Relaxed structures: InGaP2

In InGaP2, one Ga atom in 8 (site 2 of 2) was replaced by Si or Zn. All runs used one cell of 32 atoms, in which the atoms and the lattice relaxed.

InGaP2 (P1), relaxed in r2SCAN:
32
Lattice="-6.644 -6.0031 -0.0099 -5.4471 2.002 -6.8858 7.8417 -2.001 -6.8645" pbc="T T T"
Ga -4.218 -6.002 -13.724
P -3.571 -4.001 -12.567
Ga -1.247 -4.001 -12.08
P -0.728 -2 -10.875
In -4.877 -4.002 -10.368
In 1.767 -2.001 -10.358
P -4.315 -6.002 -8.931
P 2.329 -4.002 -8.921
P -4.315 -2 -8.931
In -1.802 -6.003 -8.562
In -8.446 -4.001 -8.572
In -1.802 -2.001 -8.562
P -1.117 -4.001 -7.168
P -7.762 -2 -7.179
P 5.527 -2.001 -7.158
P -1.117 0.001 -7.169
Ga -5.416 -6.003 -6.849
Ga 1.229 -4.002 -6.838
Ga -5.416 -2 -6.849
P -4.768 -4.001 -5.692
P 1.876 -2.001 -5.681
P -4.769 0.001 -5.692
Ga -2.444 -4.002 -5.205
Ga 4.2 -2.001 -5.194
Ga -2.444 0.001 -5.205
P -1.925 -6.003 -4
P -8.57 -4.001 -4.01
P -1.925 -2 -4
In -6.074 -4.002 -3.493
In 0.57 -2.001 -3.483
P -5.512 -6.003 -2.056
In -2.999 -2.001 -1.687

InGaP2 (P1), relaxed in PBEsol:
32
Lattice="-6.6201 -5.9821 -0.0085 -5.4266 1.9956 -6.8555 7.8151 -1.9942 -6.8366" pbc="T T T"
Ga -4.202 -5.981 -13.663
P -3.557 -3.986 -12.512
Ga -1.24 -3.987 -12.026
P -0.722 -1.992 -10.827
In -4.857 -3.987 -10.324
In 1.764 -1.994 -10.315
P -4.296 -5.981 -8.894
P 2.324 -3.988 -8.885
P -4.297 -1.993 -8.895
In -1.793 -5.982 -8.526
In -8.414 -3.987 -8.535
In -1.794 -1.993 -8.526
P -1.113 -3.987 -7.139
P -7.734 -1.992 -7.148
P 5.507 -1.994 -7.13
P -1.114 0.001 -7.139
Ga -5.396 -5.982 -6.817
Ga 1.225 -3.988 -6.808
Ga -5.396 -1.993 -6.818
P -4.752 -3.987 -5.666
P 1.869 -1.993 -5.657
P -4.752 0.001 -5.666
Ga -2.434 -3.988 -5.18
Ga 4.186 -1.994 -5.171
Ga -2.435 0.001 -5.18
P -1.916 -5.982 -3.98
P -8.537 -3.987 -3.99
P -1.916 -1.993 -3.981
In -6.051 -3.988 -3.478
In 0.569 -1.994 -3.469
P -5.49 -5.982 -2.048
In -2.988 -1.994 -1.68

InGaP2 (P1), relaxed in r2SCAN+D3(BJ)-ATM:
32
Lattice="-6.6202 -5.9808 -0.01 -5.4277 1.9946 -6.8622 7.8135 -1.9934 -6.8408" pbc="T T T"
Ga -4.203 -5.98 -13.676
P -3.558 -3.986 -12.524
Ga -1.243 -3.986 -12.038
P -0.727 -1.992 -10.838
In -4.86 -3.987 -10.334
In 1.761 -1.993 -10.324
P -4.3 -5.98 -8.9
P 2.32 -3.987 -8.89
P -4.3 -1.993 -8.9
In -1.795 -5.98 -8.533
In -8.416 -3.986 -8.543
In -1.795 -1.993 -8.533
P -7.733 -1.992 -7.153
P -1.113 -3.986 -7.143
P 5.508 -1.993 -7.132
P -1.113 0.001 -7.143
Ga -5.396 -5.98 -6.824
Ga 1.224 -3.987 -6.814
Ga -5.396 -1.993 -6.824
P -4.751 -3.986 -5.673
P 1.869 -1.993 -5.662
P -4.751 0.001 -5.673
Ga -2.435 -3.987 -5.186
Ga 4.185 -1.993 -5.176
Ga -2.436 0.001 -5.187
P -1.919 -5.98 -3.986
P -8.54 -3.986 -3.997
P -1.919 -1.993 -3.986
In -6.053 -3.987 -3.483
In 0.568 -1.994 -3.472
P -5.493 -5.981 -2.049
In -2.988 -1.994 -1.682

Si substituting for Ga (site 2 of 2) in InGaP2 (P1), 1 in 8, relaxed in r2SCAN:
32
Lattice="-6.5981 -6.0685 0.0011 -5.401 2.0265 -6.8226 7.811 -2.0366 -6.8327" pbc="T T T"
Ga -4.121 -6.058 -13.609
P -3.513 -4.042 -12.478
Ga -1.198 -4.03 -11.984
P -0.688 -2.023 -10.791
In -4.823 -4.059 -10.288
In 1.798 -2.035 -10.272
P -4.293 -6.076 -8.852
P 2.321 -4.078 -8.885
P -4.289 -2.016 -8.891
In -1.777 -6.108 -8.488
In -8.368 -4.019 -8.461
In -1.786 -2.035 -8.484
P -1.104 -4.068 -7.137
P -7.675 -1.984 -7.115
P 5.525 -2.047 -7.106
P -1.157 -0.002 -7.046
Ga -5.362 -6.084 -6.751
Ga 1.239 -4.059 -6.795
Ga -5.325 -2.035 -6.788
P -4.725 -4.056 -5.654
P 1.882 -2.042 -5.66
P -4.643 0.004 -5.635
Ga -2.408 -4.073 -5.156
Ga 4.199 -2.033 -5.137
Si -2.407 0.003 -5.133
P -1.911 -6.085 -3.959
P -8.549 -4.096 -4.026
P -1.935 -1.97 -4.039
In -6.039 -4.066 -3.471
In 0.574 -2.009 -3.477
P -5.469 -6.069 -2.043
In -2.979 -2.002 -1.68

Si substituting for Ga (site 2 of 2) in InGaP2 (P1), 1 in 8, relaxed in PBEsol:
32
Lattice="-6.6015 -6.0131 -0.0261 -5.4081 1.9821 -6.8303 7.7973 -2.0292 -6.8326" pbc="T T T"
Ga -4.151 -6.045 -13.645
P -3.535 -4.051 -12.496
Ga -1.223 -4.034 -12.023
P -0.699 -2.049 -10.804
In -4.841 -4.049 -10.315
In 1.782 -2.043 -10.284
P -4.304 -6.049 -8.881
P 2.307 -4.067 -8.894
P -4.297 -2.028 -8.908
In -1.799 -6.062 -8.513
In -8.384 -4.002 -8.499
In -1.802 -2.03 -8.51
P -1.114 -4.043 -7.155
P -7.684 -1.992 -7.142
P 5.512 -2.04 -7.103
P -1.161 -0.024 -7.06
Ga 1.223 -4.04 -6.81
Ga -5.342 -2.039 -6.812
Ga 1.222 -0.037 -6.759
P -4.737 -4.04 -5.67
P 1.875 -2.044 -5.661
P -4.658 -0.025 -5.642
Ga -2.424 -4.03 -5.19
Si -2.422 -0.006 -5.16
Ga 4.186 -2.019 -5.145
P -1.917 -6.028 -3.978
P -8.548 -4.085 -4.038
P -1.936 -1.955 -4.035
In -6.043 -4.04 -3.493
In 0.569 -1.993 -3.487
P -5.469 -6.026 -2.063
In -2.991 -1.973 -1.69

Si substituting for Ga (site 2 of 2) in InGaP2 (P1), 1 in 8, relaxed in r2SCAN+D3(BJ)-ATM:
32
Lattice="-6.5707 -6.0426 0.0019 -5.3782 2.0183 -6.7963 7.7821 -2.0307 -6.8103" pbc="T T T"
Ga -4.1 -6.035 -13.559
P -3.495 -4.026 -12.433
Ga -1.189 -4.015 -11.94
P -0.683 -2.016 -10.752
In -4.799 -4.042 -10.251
In 1.795 -2.028 -10.238
P 2.313 -4.063 -8.854
P -4.27 -2.007 -8.857
P -4.273 -6.052 -8.82
In -1.765 -6.084 -8.459
In -1.776 -2.027 -8.454
In -8.331 -4.003 -8.428
P -1.097 -4.053 -7.11
P -7.641 -1.976 -7.086
P 5.505 -2.042 -7.082
P -1.149 -0.003 -7.019
Ga 1.237 -4.043 -6.771
Ga -5.3 -2.026 -6.761
Ga -5.338 -6.059 -6.726
P -4.704 -4.039 -5.633
P 1.876 -2.034 -5.642
P -4.624 0.005 -5.614
Ga -2.396 -4.059 -5.136
Ga 4.184 -2.027 -5.12
Si -2.395 0.003 -5.112
P -8.515 -4.077 -4.009
P -1.927 -1.965 -4.025
P -1.902 -6.061 -3.945
In -6.014 -4.048 -3.459
In 0.573 -2.001 -3.467
P -5.446 -6.044 -2.035
In -2.966 -1.995 -1.675

Zn substituting for Ga (site 2 of 2) in InGaP2 (P1), 1 in 8, relaxed in r2SCAN:
32
Lattice="-6.6545 -5.9972 -0.0133 -5.4587 1.9994 -6.8918 7.8342 -1.9809 -6.8463" pbc="T T T"
P -3.594 -3.987 -12.564
Ga -1.269 -3.991 -12.049
P -0.752 -1.977 -10.867
In -4.901 -3.986 -10.367
In 1.749 -1.983 -10.376
P -4.318 -5.986 -8.935
P 2.325 -3.969 -8.907
P -4.321 -1.993 -8.916
In -1.804 -5.965 -8.577
In -8.47 -4.02 -8.572
In -1.807 -1.967 -8.542
P -7.79 -2.007 -7.18
P 5.511 -1.974 -7.159
P -1.129 -3.978 -7.149
P -1.118 0.013 -7.148
Ga -5.445 -5.983 -6.861
Ga 1.217 -3.984 -6.825
Ga -5.445 -1.979 -6.835
Ga -5.439 1.973 -6.848
P -4.779 -3.989 -5.691
P 1.865 -1.981 -5.671
P -4.771 0.002 -5.699
Ga -2.456 -3.985 -5.175
Ga 4.189 -1.989 -5.189
Zn -2.463 -0.002 -5.193
P -1.937 -5.994 -3.996
P -8.581 -3.993 -4.028
P -1.935 -1.998 -4.003
In -6.109 -3.987 -3.499
In 0.536 -2.005 -3.476
P -5.527 -5.993 -2.059
In -2.993 -2.013 -1.705

Zn substituting for Ga (site 2 of 2) in InGaP2 (P1), 1 in 8, relaxed in PBEsol:
32
Lattice="-6.6293 -5.9735 -0.0137 -5.4382 1.9912 -6.861 7.8043 -1.9732 -6.8154" pbc="T T T"
P -3.582 -3.973 -12.508
Ga -1.264 -3.978 -11.993
P -0.748 -1.971 -10.816
In -4.882 -3.97 -10.322
In 1.743 -1.976 -10.331
P -4.301 -5.964 -8.897
P 2.318 -3.953 -8.869
P -4.303 -1.985 -8.878
In -1.797 -5.941 -8.541
In -8.439 -4.006 -8.535
In -1.8 -1.958 -8.505
P -7.762 -2 -7.15
P -1.127 -3.963 -7.119
P 5.488 -1.966 -7.129
P -1.122 0.013 -7.108
Ga -5.428 -5.959 -6.83
Ga 1.211 -3.968 -6.793
Ga -5.426 -1.971 -6.802
Ga -5.419 1.963 -6.816
P -4.762 -3.974 -5.665
P -4.745 0.001 -5.672
P 1.855 -1.972 -5.645
Ga 4.173 -1.982 -5.165
Zn -2.454 -0.002 -5.168
Ga -2.447 -3.967 -5.15
P -1.928 -5.97 -3.977
P -8.548 -3.988 -4.014
P -1.928 -1.981 -3.989
In -6.086 -3.971 -3.485
In 0.534 -1.997 -3.461
P -5.504 -5.969 -2.052
In -2.981 -2.005 -1.699

Zn substituting for Ga (site 2 of 2) in InGaP2 (P1), 1 in 8, relaxed in r2SCAN+D3(BJ)-ATM:
32
Lattice="-6.631 -5.975 -0.0116 -5.4379 1.9923 -6.8735 7.8018 -1.9664 -6.824" pbc="T T T"
P -3.584 -3.966 -12.527
Ga -1.267 -3.971 -12.012
P -0.753 -1.964 -10.834
In -4.885 -3.967 -10.337
In 1.741 -1.97 -10.346
P -4.306 -5.958 -8.906
P 2.312 -3.947 -8.878
P -4.307 -1.981 -8.89
In -1.801 -5.937 -8.55
In -8.44 -4.003 -8.548
In -1.802 -1.955 -8.517
P -7.761 -1.998 -7.158
P -1.127 -3.958 -7.126
P 5.487 -1.96 -7.135
P -1.116 0.018 -7.125
Ga -5.427 -5.958 -6.839
Ga 1.21 -3.964 -6.802
Ga -5.426 -1.971 -6.814
Ga -5.417 1.965 -6.829
P -4.763 -3.972 -5.674
P 1.855 -1.969 -5.653
P -4.752 0.003 -5.684
Ga -2.449 -3.967 -5.159
Ga 4.171 -1.978 -5.172
Zn -2.453 -0.002 -5.178
P -1.933 -5.968 -3.983
P -8.551 -3.979 -4.016
P -1.931 -1.987 -3.991
In -6.087 -3.972 -3.49
In 0.533 -1.995 -3.466
P -5.509 -5.968 -2.051
In -2.982 -2.006 -1.7
